Relaxed structures: Pd13Te3

In Pd13Te3, one Te atom in 6 (site 2 of 2) was replaced by S, Cl or Br. All runs used one cell of 32 atoms, in which the atoms and the lattice relaxed.

Pd13Te3 (Fd-3m), relaxed in r2SCAN:
{"group": "Fd-3m", "origin": 2, "cell": {"a": 12.787}, "sites": [["Pd", "8a", 0.125, 0.125, 0.125], ["Pd", "16d", 0, 0, 0.5], ["Pd", "32e", 0.0106, 0.0106, 0.7394], ["Pd", "48f", 0.1121, 0.375, 0.375], ["Te", "8b", 0.125, 0.125, 0.625], ["Te", "16c", 0, 0, 0]]}

Pd13Te3 (Fd-3m), relaxed in PBEsol:
{"group": "Fd-3m", "origin": 2, "cell": {"a": 12.665}, "sites": [["Pd", "8a", 0.125, 0.125, 0.125], ["Pd", "16d", 0, 0, 0.5], ["Pd", "32e", 0.0097, 0.0097, 0.7403], ["Pd", "48f", 0.1133, 0.375, 0.375], ["Te", "8b", 0.125, 0.125, 0.625], ["Te", "16c", 0, 0, 0]]}

Pd13Te3 (Fd-3m), relaxed in HSE06:
{"group": "Fd-3m", "origin": 2, "cell": {"a": 12.745}, "sites": [["Pd", "8a", 0.125, 0.125, 0.125], ["Pd", "16d", 0, 0, 0.5], ["Pd", "32e", 0.0112, 0.0112, 0.7388], ["Pd", "48f", 0.1105, 0.375, 0.375], ["Te", "8b", 0.125, 0.125, 0.625], ["Te", "16c", 0, 0, 0]]}

S substituting for Te (site 2 of 2) in Pd13Te3 (Fd-3m), 1 in 6, relaxed in r2SCAN:
{"group": "R-3m", "cell": {"a": 8.988, "c": 22.087}, "sites": [["Pd", "3b", 0, 0, 0.5], ["Pd", "6c", 0, 0, 0.1224], ["Pd", "6c", 0, 0, 0.2612], ["Pd", "9e", 0, 0.5, 0], ["Pd", "18h", 0.0192, 0.5096, 0.8715], ["Pd", "18h", 0.0292, 0.5146, 0.2521], ["Pd", "18h", 0.0324, 0.5162, 0.6233], ["S", "3a", 0, 0, 0], ["Te", "6c", 0, 0, 0.3748], ["Te", "9d", 0, 0.5, 0.5]]}

S substituting for Te (site 2 of 2) in Pd13Te3 (Fd-3m), 1 in 6, relaxed in PBEsol:
{"group": "R-3m", "cell": {"a": 8.901, "c": 21.873}, "sites": [["Pd", "3b", 0, 0, 0.5], ["Pd", "6c", 0, 0, 0.1216], ["Pd", "6c", 0, 0, 0.2605], ["Pd", "9e", 0, 0.5, 0], ["Pd", "18h", 0.018, 0.509, 0.8718], ["Pd", "18h", 0.0273, 0.5136, 0.2518], ["Pd", "18h", 0.0316, 0.5158, 0.6239], ["S", "3a", 0, 0, 0], ["Te", "6c", 0, 0, 0.3748], ["Te", "9d", 0, 0.5, 0.5]]}

S substituting for Te (site 2 of 2) in Pd13Te3 (Fd-3m), 1 in 6, relaxed in HSE06:
{"group": "R-3m", "cell": {"a": 8.955, "c": 22.04}, "sites": [["Pd", "3b", 0, 0, 0.5], ["Pd", "6c", 0, 0, 0.1242], ["Pd", "6c", 0, 0, 0.2621], ["Pd", "9e", 0, 0.5, 0], ["Pd", "18h", 0.0216, 0.5108, 0.871], ["Pd", "18h", 0.0316, 0.5158, 0.2522], ["Pd", "18h", 0.0363, 0.5182, 0.6226], ["S", "3a", 0, 0, 0], ["Te", "6c", 0, 0, 0.3747], ["Te", "9d", 0, 0.5, 0.5]]}

Cl substituting for Te (site 2 of 2) in Pd13Te3 (Fd-3m), 1 in 6, relaxed in r2SCAN:
{"group": "R-3m", "cell": {"a": 9.044, "c": 22.005}, "sites": [["Cl", "3b", 0, 0, 0.5], ["Pd", "3a", 0, 0, 0], ["Pd", "6c", 0, 0, 0.2398], ["Pd", "6c", 0, 0, 0.3723], ["Pd", "9d", 0, 0.5, 0.5], ["Pd", "18h", 0.0134, 0.5067, 0.1189], ["Pd", "18h", 0.0155, 0.5078, 0.3704], ["Pd", "18h", 0.0273, 0.5136, 0.7549], ["Te", "6c", 0, 0, 0.125], ["Te", "9e", 0, 0.5, 0]]}

Cl substituting for Te (site 2 of 2) in Pd13Te3 (Fd-3m), 1 in 6, relaxed in PBEsol:
{"group": "R-3m", "cell": {"a": 8.946, "c": 21.8}, "sites": [["Cl", "3b", 0, 0, 0.5], ["Pd", "3a", 0, 0, 0], ["Pd", "6c", 0, 0, 0.2406], ["Pd", "6c", 0, 0, 0.3741], ["Pd", "9d", 0, 0.5, 0.5], ["Pd", "18h", 0.015, 0.5075, 0.12], ["Pd", "18h", 0.0151, 0.5076, 0.3709], ["Pd", "18h", 0.0257, 0.5128, 0.7542], ["Te", "6c", 0, 0, 0.1251], ["Te", "9e", 0, 0.5, 0]]}

Cl substituting for Te (site 2 of 2) in Pd13Te3 (Fd-3m), 1 in 6, relaxed in HSE06:
{"group": "R-3m", "cell": {"a": 9.026, "c": 21.942}, "sites": [["Cl", "3b", 0, 0, 0.5], ["Pd", "3a", 0, 0, 0], ["Pd", "6c", 0, 0, 0.2393], ["Pd", "6c", 0, 0, 0.3723], ["Pd", "9d", 0, 0.5, 0.5], ["Pd", "18h", 0.0147, 0.5073, 0.1176], ["Pd", "18h", 0.0172, 0.5086, 0.3698], ["Pd", "18h", 0.0301, 0.515, 0.7551], ["Te", "6c", 0, 0, 0.1255], ["Te", "9e", 0, 0.5, 0]]}

Br substituting for Te (site 2 of 2) in Pd13Te3 (Fd-3m), 1 in 6, relaxed in r2SCAN:
{"group": "R-3m", "cell": {"a": 9.057, "c": 22.065}, "sites": [["Br", "3b", 0, 0, 0.5], ["Pd", "3a", 0, 0, 0], ["Pd", "6c", 0, 0, 0.2402], ["Pd", "6c", 0, 0, 0.3715], ["Pd", "9d", 0, 0.5, 0.5], ["Pd", "18h", 0.0112, 0.5056, 0.1186], ["Pd", "18h", 0.0153, 0.5076, 0.3703], ["Pd", "18h", 0.0282, 0.5141, 0.7548], ["Te", "6c", 0, 0, 0.1254], ["Te", "9e", 0, 0.5, 0]]}

Br substituting for Te (site 2 of 2) in Pd13Te3 (Fd-3m), 1 in 6, relaxed in PBEsol:
{"group": "R-3m", "cell": {"a": 8.958, "c": 21.859}, "sites": [["Br", "3b", 0, 0, 0.5], ["Pd", "3a", 0, 0, 0], ["Pd", "6c", 0, 0, 0.2409], ["Pd", "6c", 0, 0, 0.3732], ["Pd", "9d", 0, 0.5, 0.5], ["Pd", "18h", 0.013, 0.5065, 0.1197], ["Pd", "18h", 0.015, 0.5075, 0.3709], ["Pd", "18h", 0.0263, 0.5131, 0.7541], ["Te", "6c", 0, 0, 0.1253], ["Te", "9e", 0, 0.5, 0]]}

Br substituting for Te (site 2 of 2) in Pd13Te3 (Fd-3m), 1 in 6, relaxed in HSE06:
{"group": "R-3m", "cell": {"a": 9.035, "c": 22.001}, "sites": [["Br", "3b", 0, 0, 0.5], ["Pd", "3a", 0, 0, 0], ["Pd", "6c", 0, 0, 0.2399], ["Pd", "6c", 0, 0, 0.3721], ["Pd", "9d", 0, 0.5, 0.5], ["Pd", "18h", 0.013, 0.5065, 0.1174], ["Pd", "18h", 0.0169, 0.5085, 0.3696], ["Pd", "18h", 0.0307, 0.5154, 0.7551], ["Te", "6c", 0, 0, 0.126], ["Te", "9e", 0, 0.5, 0]]}
